Crystal record: Sr3ReH7 (P63/mmc)

This crystal was modelled from Ca3ReH7 (P63/mmc; itself made from Mg3ReH7 by substitution) by replacing Ca by Sr.

The geometry is from PBEsol (GPAW, 550 eV cutoff) under symmetry constraints. Values from the machine-learned potential PET-OMat-S follow a separate relaxation.

Computing times, on virtual CPUs of a shared server
Method | k-points | One run
PBEsol (GPAW) | 7×7×3 | 4 min on 4 CPUs
PET-OMat-S | n/a | under 1 s on 1 CPU
One run is the wall time to compute the 22-atom cell from scratch, at fixed geometry with those k-points, plus any analysis of its bands, orbitals and charges, which differs between methods.

A machine-learned potential finds that this structure, once disturbed, distorts and gains at least 6 meV per atom. Spin-orbit coupling is left out of the properties listed below, though the crystal holds Re.

The crystal is hexagonal (P63/mmc). Its primitive cell in POSCAR format:
Sr3ReH7
1.0
5.4361 0 0
-2.7181 4.7078 0
0 0 12.9024
H Sr Re
14 6 2
Direct
0.8475 0.6949 0.4169
0.3051 0.1525 0.4169
0.8475 0.1525 0.4169
0.1525 0.3051 0.5831
0.6949 0.8475 0.5831
0.1525 0.8475 0.5831
0.1525 0.3051 0.9169
0.6949 0.8475 0.9169
0.1525 0.8475 0.9169
0.8475 0.6949 0.0831
0.3051 0.1525 0.0831
0.8475 0.1525 0.0831
0.6667 0.3333 0.75
0.3333 0.6667 0.25
0.6667 0.3333 0.9369
0.3333 0.6667 0.0631
0.3333 0.6667 0.4369
0.6667 0.3333 0.5631
0 0 0.75
0 0 0.25
0 0 0
0 0 0.5

At 0 K, PET-OMat-S finds it unstable, with imaginary vibration at the zone centre (down to 144i cm⁻¹).

Method | Band gap (eV) | Formation energy (eV/atom) | Volume per atom (Å³) | Harmonic-mean electron mass (m_e)
PBEsol | 0.79 | −0.466 | 15.01 | 0.948
PET-OMat-S | n/a | −0.430 | 15.61 | n/a

In PBEsol the gap is indirect; the valence edge is mainly Re d; the conduction edge is mainly Re d and Sr d.